Relaxed structures: ScInMnSe3

In ScInMnSe3, one In atom in 6 was replaced by Hg, Tl or Pb. All runs used one cell of 36 atoms, in which the atoms and the lattice relaxed.

ScInMnSe3 (Cmcm), spin-polarized, not the ground state, relaxed in r2SCAN:
{"group": "Cmcm", "cell": {"a": 3.972, "b": 14.213, "c": 10.662}, "sites": [["In", "4c", 0, 0.2662, 0.75], ["Mn", "4c", 0, 0.4423, 0.25], ["Sc", "4a", 0, 0, 0], ["Se", "4c", 0, 0.0564, 0.25], ["Se", "8f", 0, 0.3707, 0.04]]}

Hg substituting for In in ScInMnSe3 (Cmcm), 1 in 6, spin-polarized, not the ground state, relaxed in PBEsol:
36
Lattice="5.7545 6.6683 0.0007 -5.7545 6.6683 -0.0007 0.0012 0 10.4624" pbc="T T T"
Se -0.014 4.844 0.297
Se 3.848 4.835 0.285
Se -3.837 4.81 0.359
In -0.078 9.833 2.499
Se -0.056 0.604 2.61
Hg 1.919 3.306 2.608
Mn 0.07 5.55 2.617
Mn 3.768 5.55 2.6
Mn -3.836 5.704 2.608
Se -1.861 7.272 2.606
Se 1.919 7.313 2.608
In -1.839 3.165 2.717
Se -3.834 4.81 4.856
Se -0.01 4.835 4.932
Se 3.852 4.844 4.92
Sc -5.742 6.68 5.225
Sc -1.922 6.678 5.223
Sc 1.916 6.679 5.226
Se -3.834 8.535 5.589
Se -0.001 8.547 5.58
Se 3.84 8.54 5.592
In -1.935 10.133 7.709
Se -1.922 6.002 7.84
Se 1.92 6.017 7.84
Mn -3.835 7.658 7.839
Mn -0.005 7.662 7.832
Mn 3.844 7.662 7.847
In 1.92 10.161 7.84
Se 0.007 12.67 7.839
In 0.02 3.464 7.969
Se -3.836 8.535 10.089
Se -0.001 8.54 10.087
Se 3.84 8.547 10.099
Sc 0.006 0.009 10.456
Sc -1.928 6.68 10.452
Sc 1.923 6.679 10.453

Hg substituting for In in ScInMnSe3 (Cmcm), 1 in 6, spin-polarized, not the ground state, relaxed in r2SCAN:
36
Lattice="5.9094 7.0249 0.004 -5.9094 7.0249 -0.004 0.0073 0 10.7858" pbc="T T T"
Sc -0.006 0.01 0.01
Se -0.012 5.236 0.33
Se 3.958 5.193 0.29
Se -3.955 5.188 0.39
In -0.098 10.246 2.153
Se -0.086 0.604 2.703
Hg 1.972 3.47 2.69
Mn 0.068 5.86 2.723
Mn 3.876 5.86 2.657
Mn -3.937 6.115 2.686
Se -1.879 7.629 2.673
Se 1.972 7.627 2.69
In -1.867 3.221 3.223
Se -3.919 5.188 4.983
Se 3.956 5.236 5.05
Se -0.014 5.193 5.09
Sc -5.875 7.04 5.378
Sc -1.959 7.035 5.366
Sc 1.944 7.041 5.391
Se -3.919 8.886 5.745
Se -0.004 8.906 5.78
Se 3.935 8.868 5.807
In -2.025 10.692 7.453
Se 1.976 6.338 8.083
Se -1.997 6.372 8.09
Mn 0.01 7.97 8.058
Mn 3.941 7.97 8.108
Mn -3.934 8.073 8.079
In 1.976 10.963 8.083
Se 0.039 13.397 8.072
In 0.067 3.667 8.709
Se -3.949 8.886 10.413
Se 0.016 8.868 10.359
Se 3.955 8.906 10.386
Sc -1.992 7.04 10.78
Sc 2.008 7.041 10.775

Tl substituting for In in ScInMnSe3 (Cmcm), 1 in 6, spin-polarized, not the ground state, relaxed in PBEsol:
{"group": "Amm2", "cell": {"a": 10.404, "b": 11.601, "c": 13.522}, "sites": [["In", "2b", 0.5, 0, 0.5897], ["In", "4d", 0, 0.167, 0.5771], ["In", "4e", 0.5, 0.1656, 0.0897], ["Mn", "2a", 0, 0, 0.7647], ["Mn", "2b", 0.5, 0, 0.8947], ["Mn", "4d", 0, 0.1676, 0.2704], ["Mn", "4e", 0.5, 0.1668, 0.4004], ["Sc", "4c", 0.2498, 0, 0.3337], ["Sc", "8f", 0.2502, 0.1665, 0.8332], ["Se", "2a", 0, 0, 0.3894], ["Se", "2b", 0.5, 0, 0.2802], ["Se", "4c", 0.2147, 0, 0.6956], ["Se", "4c", 0.2896, 0, 0.9699], ["Se", "4d", 0, 0.1652, 0.8868], ["Se", "4e", 0.5, 0.1688, 0.7776], ["Se", "8f", 0.2125, 0.1667, 0.1966], ["Se", "8f", 0.2861, 0.167, 0.4708], ["Tl", "2a", 0, 0, 0.0767]]}

Tl substituting for In in ScInMnSe3 (Cmcm), 1 in 6, spin-polarized, not the ground state, relaxed in r2SCAN:
{"group": "Amm2", "cell": {"a": 10.653, "b": 11.936, "c": 14.279}, "sites": [["In", "2b", 0.5, 0, 0.5985], ["In", "4d", 0, 0.1665, 0.5679], ["In", "4e", 0.5, 0.1657, 0.0976], ["Mn", "2a", 0, 0, 0.7772], ["Mn", "2b", 0.5, 0, 0.8866], ["Mn", "4d", 0, 0.1676, 0.2795], ["Mn", "4e", 0.5, 0.1668, 0.3891], ["Sc", "4c", 0.25, 0, 0.3336], ["Sc", "8f", 0.25, 0.1666, 0.833], ["Se", "2a", 0, 0, 0.3913], ["Se", "2b", 0.5, 0, 0.2764], ["Se", "4c", 0.2093, 0, 0.7043], ["Se", "4c", 0.2923, 0, 0.9612], ["Se", "4d", 0, 0.1663, 0.8903], ["Se", "4e", 0.5, 0.1676, 0.7751], ["Se", "8f", 0.2083, 0.1664, 0.2048], ["Se", "8f", 0.2907, 0.167, 0.4619], ["Tl", "2a", 0, 0, 0.0742]]}

Pb substituting for In in ScInMnSe3 (Cmcm), 1 in 6, spin-polarized, not the ground state, relaxed in PBEsol:
{"group": "Amm2", "cell": {"a": 10.344, "b": 11.618, "c": 13.473}, "sites": [["In", "2b", 0.5, 0, 0.5862], ["In", "4d", 0, 0.1641, 0.5789], ["In", "4e", 0.5, 0.1655, 0.0864], ["Mn", "2a", 0, 0, 0.7643], ["Mn", "2b", 0.5, 0, 0.8923], ["Mn", "4d", 0, 0.1685, 0.2813], ["Mn", "4e", 0.5, 0.1668, 0.397], ["Pb", "2a", 0, 0, 0.0925], ["Sc", "4c", 0.2496, 0, 0.3341], ["Sc", "8f", 0.2499, 0.1659, 0.8316], ["Se", "2a", 0, 0, 0.3971], ["Se", "2b", 0.5, 0, 0.2774], ["Se", "4c", 0.2155, 0, 0.6936], ["Se", "4c", 0.2877, 0, 0.9682], ["Se", "4d", 0, 0.16, 0.8919], ["Se", "4e", 0.5, 0.169, 0.7745], ["Se", "8f", 0.2057, 0.1637, 0.1937], ["Se", "8f", 0.2857, 0.168, 0.4693]]}

Pb substituting for In in ScInMnSe3 (Cmcm), 1 in 6, spin-polarized, not the ground state, relaxed in r2SCAN:
{"group": "Amm2", "cell": {"a": 10.625, "b": 11.918, "c": 14.245}, "sites": [["In", "2b", 0.5, 0, 0.5968], ["In", "4d", 0, 0.1687, 0.5689], ["In", "4e", 0.5, 0.1631, 0.0929], ["Mn", "2a", 0, 0, 0.7772], ["Mn", "2b", 0.5, 0, 0.8809], ["Mn", "4d", 0, 0.1582, 0.2834], ["Mn", "4e", 0.5, 0.1683, 0.3873], ["Pb", "2a", 0, 0, 0.1159], ["Sc", "4c", 0.25, 0, 0.3359], ["Sc", "8f", 0.2477, 0.1657, 0.8308], ["Se", "2a", 0, 0, 0.4027], ["Se", "2b", 0.5, 0, 0.2767], ["Se", "4c", 0.2083, 0, 0.7009], ["Se", "4c", 0.2928, 0, 0.9577], ["Se", "4d", 0, 0.1676, 0.888], ["Se", "4e", 0.5, 0.1689, 0.7707], ["Se", "8f", 0.2068, 0.1629, 0.2027], ["Se", "8f", 0.2909, 0.1691, 0.4611]]}
